BaSrHgBi2 (Ima2)

BaSrHgBi2 was derived from Ba2HgBi2 (Ibam; itself made from Ba2ZnSb2 by substitution) by replacing 50% of the Ba by Sr in an ordered pattern.

How was it computed?
PBEsol: plane-wave DFT (VASP), gave the structure
MACE-MPA-0: machine-learned potential, relaxed for itself

Computing times, on virtual CPUs of a shared server
Method | k-points | One run
PBEsol (VASP) | 6×6×6 | 2.6 min on 12 CPUs
revTPSS (VASP) | 6×6×6 | 5.3 min on 12 CPUs
MACE-MPA-0 | n/a | under 1 s on 1 CPU
One run is the wall time to compute the 10-atom cell from scratch, at fixed geometry with those k-points, plus any analysis of its bands, orbitals and charges, which differs between methods.

The density of states is a broadened average over interpolated bands, and can be 20% or more from the value at the Fermi level itself.

What does the calculation predict?
Method | Formation energy (eV/atom) | Volume per atom (Å³) | Bulk modulus (GPa) | Density of states within 0.4 eV of E_F (states/eV per atom)
PBEsol | −0.728 | 36.71 | n/a | 0.25
MACE-MPA-0 | −0.683 | 39.07 | 25 | n/a

It has no band gap in PBEsol, and the states at the Fermi level are mainly Bi p.

What is known of its stability?
At 0 K, MACE-MPA-0 finds no imaginary vibration in a supercell of 80 atoms. Its PBEsol energy of mixing from Ba2HgBi2 and Sr2HgBi2 in the Ibam structure is +7 meV/atom.

Where are the atoms?
The crystal is orthorhombic (Ima2). Its primitive cell in extended XYZ format, in Å:
10
Lattice="-3.6141 7.0908 3.5812 3.6141 -7.0908 3.5812 3.6141 7.0908 -3.5812" pbc="T T T"
Ba -2.098 5.191 3.581
Ba 1.516 1.9 3.581
Sr 5.685 1.853 0
Sr 2.071 5.237 0
Hg 0.004 7.091 1.791
Hg 3.619 0 1.791
Bi 1.664 8.795 0
Bi 1.972 -1.807 3.581
Bi 1.664 5.387 3.581
Bi 1.972 1.807 0